Relaxed structures: Ga3AlAs3Sb

In Ga3AlAs3Sb, one As atom in 12 (site 2 of 3) was replaced by P or Se. All runs used one cell of 32 atoms, in which the atoms and the lattice relaxed.

Ga3AlAs3Sb (R3m), relaxed in LDA (GPAW):
{"group": "R3m", "cell": {"a": 4.06, "c": 39.827}, "sites": [["Al", "3a", 0, 0, 0.7461], ["As", "3a", 0, 0, 0.0603], ["As", "3a", 0, 0, 0.3125], ["As", "3a", 0, 0, 0.565], ["Ga", "3a", 0, 0, 0.2511], ["Ga", "3a", 0, 0, 0.504], ["Ga", "3a", 0, 0, 0.9987], ["Sb", "3a", 0, 0, 0.8123]]}

Ga3AlAs3Sb (R3m), relaxed in MS1 (VASP):
{"group": "R3m", "cell": {"a": 4.105, "c": 40.421}, "sites": [["Al", "3a", 0, 0, 0.254], ["As", "3a", 0, 0, 0.4353], ["As", "3a", 0, 0, 0.6875], ["As", "3a", 0, 0, 0.9398], ["Ga", "3a", 0, 0, 0.0009], ["Ga", "3a", 0, 0, 0.4963], ["Ga", "3a", 0, 0, 0.7485], ["Sb", "3a", 0, 0, 0.1878]]}

P substituting for As (site 2 of 3) in Ga3AlAs3Sb (R3m), 1 in 12, relaxed in r2SCAN (VASP):
{"group": "R3m", "cell": {"a": 8.169, "c": 40.06}, "sites": [["Al", "3a", 0, 0, 0.2545], ["Al", "9b", 0.1667, 0.3334, 0.5874], ["As", "3a", 0, 0, 0.4349], ["As", "3a", 0, 0, 0.94], ["As", "9b", 0.0012, 0.5006, 0.4346], ["As", "9b", 0.1667, 0.3334, 0.0209], ["As", "9b", 0.1673, 0.3345, 0.2736], ["Ga", "3a", 0, 0, 0.0015], ["Ga", "3a", 0, 0, 0.4958], ["Ga", "3a", 0, 0, 0.7472], ["Ga", "9b", 0.0003, 0.5002, 0.7488], ["Ga", "9b", 0.0005, 0.5003, 0.4956], ["Ga", "9b", 0.17, 0.3401, 0.3352], ["P", "3a", 0, 0, 0.6876], ["Sb", "3a", 0, 0, 0.1876], ["Sb", "9b", 0.1667, 0.3334, 0.5209]]}

P substituting for As (site 2 of 3) in Ga3AlAs3Sb (R3m), 1 in 12, relaxed in PBEsol (VASP):
{"group": "R3m", "cell": {"a": 8.16, "c": 40.032}, "sites": [["Al", "3a", 0, 0, 0.2545], ["Al", "9b", 0.1667, 0.3334, 0.5874], ["As", "3a", 0, 0, 0.4348], ["As", "3a", 0, 0, 0.9401], ["As", "9b", 0.0013, 0.5006, 0.4345], ["As", "9b", 0.1668, 0.3335, 0.0209], ["As", "9b", 0.1673, 0.3346, 0.2737], ["Ga", "3a", 0, 0, 0.0017], ["Ga", "3a", 0, 0, 0.4956], ["Ga", "3a", 0, 0, 0.7471], ["Ga", "9b", 0.0004, 0.5002, 0.7487], ["Ga", "9b", 0.0006, 0.5003, 0.4955], ["Ga", "9b", 0.1703, 0.3405, 0.3354], ["P", "3a", 0, 0, 0.6876], ["Sb", "3a", 0, 0, 0.1876], ["Sb", "9b", 0, 0.5, 0.1876]]}

Se substituting for As (site 2 of 3) in Ga3AlAs3Sb (R3m), 1 in 12, relaxed in r2SCAN (VASP) (doubtful: two programs disagree under PBEsol):
{"group": "R3m", "cell": {"a": 8.244, "c": 40.107}, "sites": [["Al", "3a", 0, 0, 0.2539], ["Al", "9b", 0.1673, 0.3346, 0.5873], ["As", "3a", 0, 0, 0.4351], ["As", "3a", 0, 0, 0.9398], ["As", "9b", 0.0016, 0.5008, 0.688], ["As", "9b", 0.167, 0.3341, 0.2727], ["As", "9b", 0.1675, 0.3349, 0.7679], ["Ga", "3a", 0, 0, 0.0015], ["Ga", "3a", 0, 0, 0.4962], ["Ga", "3a", 0, 0, 0.7512], ["Ga", "9b", 0.0005, 0.5003, 0.4959], ["Ga", "9b", 0.0159, 0.5079, 0.0006], ["Ga", "9b", 0.1675, 0.335, 0.0827], ["Sb", "3a", 0, 0, 0.1872], ["Sb", "9b", 0.1668, 0.3336, 0.5208], ["Se", "3a", 0, 0, 0.6872]]}

Se substituting for As (site 2 of 3) in Ga3AlAs3Sb (R3m), 1 in 12, relaxed in PBEsol (VASP) (doubtful: two programs disagree under PBEsol):
{"group": "R3m", "cell": {"a": 8.227, "c": 40.113}, "sites": [["Al", "3a", 0, 0, 0.7462], ["Al", "9b", 0.0008, 0.5004, 0.7463], ["As", "3a", 0, 0, 0.0603], ["As", "3a", 0, 0, 0.565], ["As", "9b", 0.0008, 0.5004, 0.0605], ["As", "9b", 0.0018, 0.5009, 0.5654], ["As", "9b", 0.1679, 0.3358, 0.6452], ["Ga", "3a", 0, 0, 0.2487], ["Ga", "3a", 0, 0, 0.5039], ["Ga", "3a", 0, 0, 0.9989], ["Ga", "9b", 0.0014, 0.5007, 0.2505], ["Ga", "9b", 0.1668, 0.3337, 0.8375], ["Ga", "9b", 0.1733, 0.3467, 0.3326], ["Sb", "3a", 0, 0, 0.8127], ["Sb", "9b", 0.0001, 0.5001, 0.8126], ["Se", "3a", 0, 0, 0.3125]]}

Se substituting for As (site 2 of 3) in Ga3AlAs3Sb (R3m), 1 in 12, relaxed in LDA (GPAW):
{"group": "R3m", "cell": {"a": 8.167, "c": 39.736}, "sites": [["Al", "3a", 0, 0, 0.7462], ["Al", "9b", 0.0011, 0.5006, 0.7463], ["As", "3a", 0, 0, 0.0604], ["As", "3a", 0, 0, 0.5648], ["As", "9b", 0.0011, 0.5005, 0.0608], ["As", "9b", 0.0016, 0.5008, 0.5654], ["As", "9b", 0.1678, 0.3356, 0.6453], ["Ga", "3a", 0, 0, 0.249], ["Ga", "3a", 0, 0, 0.5035], ["Ga", "3a", 0, 0, 0.9986], ["Ga", "9b", 0.0015, 0.5008, 0.2504], ["Ga", "9b", 0.167, 0.334, 0.8372], ["Ga", "9b", 0.1738, 0.3477, 0.3327], ["Sb", "3a", 0, 0, 0.8127], ["Sb", "9b", 0.0002, 0.5001, 0.8125], ["Se", "3a", 0, 0, 0.3128]]}
